Relaxed structures: MgZnSi2N4

One point defect at a time was put into MgZnSi2N4: N vacancy (site 4 of 4); Mg-on-Zn antisite. The perfect cell has 32 atoms. Its lattice was held, and the atoms relaxed.

A neutral N vacancy (site 4 of 4) in MgZnSi2N4 (P21), 32-atom cell, spin-polarized, relaxed in PBEsol (VASP):
31
Lattice="-5.2528 -5.0212 0 5.2528 -5.0212 0 -0.0038 5.0212 6.3476" pbc="T T T"
N -2.851 -3.245 0.62
Mg 0.444 -7.556 0.721
N 2.276 -3.259 0.675
Si -3.008 -4.982 0.792
Si 2.215 -5.004 0.818
Mg 0.386 -2.482 0.847
N 0.54 -0.369 0.941
N 0.531 -5.464 0.972
N -2.075 -5.467 2.208
N -2.064 -0.468 2.209
Si -0.387 -4.994 2.394
Zn -2.181 -2.497 2.426
Zn 3.098 -2.478 2.351
Si -0.382 0.038 2.379
N 4.966 -3.245 2.539
N -0.307 -3.263 2.657
N 0.3 -5.757 3.787
N 0.305 -0.757 3.772
Zn 2.176 0.021 3.95
Si 0.475 -2.499 4.042
Zn -3.059 0.012 3.955
Si 0.363 2.546 3.956
N -3.214 -2.976 4.129
N 2.183 -2.965 4.07
N -0.543 2.1 5.382
Mg -0.481 -4.95 5.504
Si 3.034 -2.472 5.532
Mg -0.451 0.008 5.532
Si -2.286 -2.533 5.577
N -2.373 -0.766 5.722
N 2.869 -0.73 5.724

A neutral Mg-on-Zn antisite in MgZnSi2N4 (P21), 32-atom cell, relaxed in PBEsol (VASP):
32
Lattice="-5.2528 -5.0212 0 5.2528 -5.0212 0 -0.0038 5.0212 6.3476" pbc="T T T"
N -2.904 -3.249 0.606
N 2.393 -3.247 0.646
Mg 0.422 -7.538 0.787
Si -3.018 -4.981 0.79
Si 2.25 -4.989 0.81
Mg 0.466 -2.512 0.799
N 0.565 -5.44 0.97
N 0.556 -0.411 0.969
N -2.063 -5.444 2.21
N -2.058 -0.464 2.209
Si -0.362 -4.983 2.382
Mg -2.202 -2.542 2.415
Zn 3.073 -2.474 2.402
Si -0.38 0.034 2.382
N -0.281 -3.252 2.559
N 4.954 -3.247 2.572
N 0.307 -5.763 3.779
N 0.303 -0.742 3.776
Zn -3.062 0.022 3.947
Si 0.384 -2.48 3.953
Zn 2.176 0.017 3.963
Si 0.365 2.542 3.979
N 2.069 -2.963 4.126
N -3.217 -2.976 4.175
N -0.567 -2.927 5.358
N -0.573 2.098 5.385
Mg -0.452 -5.026 5.538
Si 2.998 -2.478 5.544
Mg -0.448 -0.002 5.542
Si -2.249 -2.483 5.553
N -2.377 -0.742 5.718
N 2.872 -0.736 5.718
